MnFe2Zn (P4/mmm)

This crystal was derived from MnFe2Al (Fm-3m) by replacing Al by Zn.

Method
GPAW relaxed the cell in PBEsol, with GPAW's PBE PAW data sets, plane waves to 550 eV, Gaussian smearing of 0.1 eV. That geometry also served for TASK (VASP) and the hybrid HSE06 (VASP). A copy was also relaxed with the machine-learned potential SevenNet-0.

Computing times, on virtual CPUs of a shared Intel Xeon server
Method | k-points | One run
PBEsol (GPAW) | 9×9×6 | 4.5 min on 8 CPUs
TASK (VASP) | 9×9×6 | not given
HSE06 (VASP) | 5×5×4 | not given
SevenNet-0 | n/a | under 1 s on 1 CPU
PBEsol+DMFT (w2dynamics) | 12×12×12 | not given
One run is the wall time to compute the 8-atom cell from scratch, at fixed geometry with those k-points, plus any analysis of its bands, orbitals and charges, which differs between methods. DMFT's k-points and times are for primitive cells, which can have fewer atoms, and one run covers its bands and all the iterations of its loop.

To within 0.02 Å, the relaxed crystal has the higher symmetry Fm-3m. In a test of crystals so near a higher symmetry, about one in twenty had stopped over 1 meV per atom short of its minimum. The formation energy's elemental references include antiferromagnetic fcc Mn. TASK is a meta-GGA for band gaps, whose exchange depends strongly on the kinetic energy density, with LDA correlation. The density of states is a broadened average over interpolated bands, and can be 20% or more from the value at the Fermi level itself. The spins were started antiparallel, and another order may lie lower.

Properties
Property | Method and value
Formation energy (eV/atom) | PBEsol gives 0.145, SevenNet-0 gives 0.017
Spin moment per atom (μB) | PBEsol gives 0.19, TASK gives 1.17, HSE06 gives 1.18
Volume per atom (Å³) | PBEsol gives 11.05, SevenNet-0 gives 11.73
Bulk modulus (GPa) | SevenNet-0 gives 149
Density of states within 0.4 eV of E_F (states/eV per atom) | PBEsol gives 1.35, TASK gives 0.76

It has no band gap in PBEsol, and the states at the Fermi level are mainly Fe d and Mn d. r2SCAN in the program VASP has no result, as it relaxes the parent to another structure. Dynamical mean-field theory (PBEsol+DMFT in w2dynamics; U = 6.6 eV and J = 0.82 eV on Fe d; U = 6 eV and J = 0.76 eV on Mn d) describes the paramagnet at 600 K. Such results depend on U and J. The paramagnet is a metal whose carriers scatter strongly off the large moments of Mn, so no mass enhancement is given. It has unscreened d moments of up to 2.2 μB.

Stability
At 0 K, SevenNet-0 finds no imaginary vibration in a supercell of 64 atoms. In PBEsol it is unstable against its elements.

Structure
The crystal is tetragonal (P4/mmm). Its primitive cell in extended XYZ format, in Å:
8
Lattice="0 2.8066 2.8066 0 -2.8066 2.8066 5.6127 0 0" pbc="T T T"
Zn 2.806 0 0
Zn 0 0 2.807
Mn 0 0 0
Mn 2.806 0 2.807
Fe 1.4 1.403 1.403
Fe 4.213 1.403 1.403
Fe 4.213 -1.403 1.403
Fe 1.4 -1.403 1.403